BaAlP2O8 (P-3m1)

The starting structure is a calculated one from the Alexandria database (agm004875320).

Method
r2SCAN: meta-GGA DFT (our DFT code), gave the structure
PBEsol: plane-wave DFT (our DFT code), relaxed for itself
SevenNet-l3i5: machine-learned potential, relaxed for itself
HSE06: hybrid DFT (our DFT code), at the r2SCAN geometry

Computing times, on virtual CPUs of a shared AMD EPYC server
Method | k-points | One run
r2SCAN (our DFT code) | 7×7×4 | 37 s on 1 CPU
r2SCAN (VASP) | 7×7×4 | not given
PBEsol (our DFT code) | 7×7×4 | 26 s on 1 CPU
MS-PBEl (VASP) | 7×7×4 | not given
r2SCAN+D4 (our DFT code) | 7×7×4 | 23 s on 1 CPU
HSE06 (our DFT code) | 7×7×4 | 41 s on 4 CPUs
SevenNet-l3i5 | n/a | under 1 s on 1 CPU
One run is the wall time to compute the 12-atom cell from scratch, at fixed geometry with those k-points, plus any analysis of its bands, orbitals and charges, which differs between methods.

The formation energy's elemental references include orthorhombic P. HSE06 tends to make a metal's bands too wide and its moments too large, so a GGA is often nearer to measurement. The density of states is a broadened average over interpolated bands, and can be 20% or more from the value at the Fermi level itself.

Structure
The crystal is trigonal, P-3m1 (No. 164), with a = 5.068 Å, c = 7.290 Å. Its sites are O 2d (2/3, 1/3, 0.069), 6i (0.3368, 0.1684, 0.345); Al 1b (0, 0, 1/2); P 2d (2/3, 1/3, 0.278); Ba 1a (0, 0, 0).

Properties
Property | Method and value
Formation energy (eV/atom) | r2SCAN gives −2.742, PBEsol gives −2.603, SevenNet-l3i5 gives −2.549
Bulk modulus (GPa) | PBEsol gives 82, SevenNet-l3i5 gives 74
Density of states within 0.4 eV of E_F (states/eV per atom) | r2SCAN gives 0.50, PBEsol gives 0.50, HSE06 gives 0.43
Shear modulus (GPa) | PBEsol gives 45, SevenNet-l3i5 gives 39

Stability
At 0 K, PBEsol finds no imaginary vibration at the zone centre, though SevenNet-l3i5 finds it unstable, with imaginary vibration at the zone centre (down to 56i cm⁻¹).